Crystal record: CaLa3Fe4C4 (I4mm)

This crystal was built from CaFeC (P4/nmm) by replacing 75% of the Ca by La in an ordered pattern.

The DFT code relaxed the cell in r2SCAN, with the DFT code's soft PAW datasets, plane waves to 500 eV, Gaussian smearing of 0.1 eV. A copy was also relaxed with the hybrid HSEsol, PBEsol and the machine-learned potential PET-OMat-S.

Computing times, on virtual CPUs of a shared AMD EPYC server
Method | k-points | One run
r2SCAN | 6×6×6 | 1.8 min on 1 CPU
PBEsol | 6×6×6 | 55 s on 1 CPU
r2SCAN (second run) | 6×6×6 | 2 min on 2 CPUs
HSEsol | 6×6×6 | 1.8 min on 8 CPUs
PET-OMat-S | n/a | under 1 s on 1 CPU
One run is the wall time to compute the 12-atom cell from scratch, at fixed geometry with those k-points, plus any analysis of its bands, orbitals and charges, which differs between methods.

The properties listed below are for a state with no moment on Fe. The formation energy's elemental references include diamond-cubic C. HSEsol tends to make a metal's bands too wide and its moments too large, so a GGA is often nearer to measurement. HSEsol is HSE06's screened hybrid on PBEsol in place of PBE. The density of states is a broadened average over interpolated bands, and can be 20% or more from the value at the Fermi level itself.

The crystal is tetragonal, I4mm (No. 107), with a = 4.881 Å, c = 16.959 Å. Its sites are C 4b (0, 1/2, 0.1966), 2a (0, 0, 0.3021), 2a (0, 0, 0.8030); La 4b (0, 1/2, 0.3941), 2a (0, 0, 0.6088); Ca 2a (0, 0, 0.1070); Fe 8c (0.249, 0.249, 0.2494).

At 0 K, r2SCAN finds no imaginary vibration at the zone centre. Its r2SCAN energy of mixing from CaFeC and LaFeC in the P4/nmm structure is +6 meV/atom.

Property | r2SCAN | HSEsol | PBEsol | PET-OMat-S
Formation energy (eV/atom) | −0.070 | n/a | −0.247 | −0.208
Volume per atom (Å³) | 16.83 | 16.52 | 16.28 | 16.95
Bulk modulus (GPa) | n/a | n/a | 72 | 49
Density of states within 0.4 eV of E_F (states/eV per atom) | 0.89 | 0.49 | 0.94 | n/a
Shear modulus (GPa) | n/a | n/a | 29 | 39

It has no band gap in r2SCAN, and the states at the Fermi level are mainly Fe d and La d. It has none in HSEsol either.